Crystal record: InYTe2 (Cccm)

InYTe2 was built from InBiS2 (C2/c) by replacing S by Se, then replacing Bi by Y, then replacing Se by Te.

Method
Structure relaxed by r2SCAN in the program VASP. Also run on that structure: the hybrid HSE06 (VASP). Relaxed separately: PBEsol (GPAW) and the machine-learned potential MACE-MPA-0.

Computing times, on virtual CPUs of a shared Intel Xeon server
Method | k-points | One run
r2SCAN (VASP) | 10×10×10 | not given
PBEsol (GPAW) | 10×10×10 | 30 min on 8 CPUs
HSE06 (VASP) | 8×8×8 | not given
MACE-MPA-0 | n/a | under 1 s on 1 CPU
One run is the wall time to compute the 8-atom cell from scratch, at fixed geometry with those k-points, plus any analysis of its bands, orbitals and charges, which differs between methods. HSE06 (VASP) takes its exact exchange from every second k-point along each axis.

A machine-learned potential finds that this structure, once disturbed, distorts and gains at least 168 meV per atom. HSE06 tends to make a metal's bands too wide and its moments too large, so a GGA is often nearer to measurement. The density of states is a broadened average over interpolated bands, and can be 20% or more from the value at the Fermi level itself.

Structure
The crystal is orthorhombic, Cccm (No. 66), with a = 3.890 Å, b = 16.498 Å, c = 7.825 Å. Its sites are Te 8h (0, 0.3952, 1/4); In 4f (1/4, 3/4, 0); Y 4c (0, 0, 0).

Stability
At 0 K, MACE-MPA-0 finds it unstable, with imaginary vibration at the zone centre (down to 28i cm⁻¹).

Properties
Formation energy (eV/atom): r2SCAN gives −0.904, PBEsol gives −0.787, MACE-MPA-0 gives −0.819
Volume per atom (Å³): r2SCAN gives 31.39, PBEsol gives 28.99, MACE-MPA-0 gives 31.64
Density of states at E_F (states/eV per atom): r2SCAN gives 0.37, HSE06 gives 0.29, PBEsol gives 0.46

It has no band gap in r2SCAN, and the states at the Fermi level are mainly Y d and Te p. It has none in HSE06 either.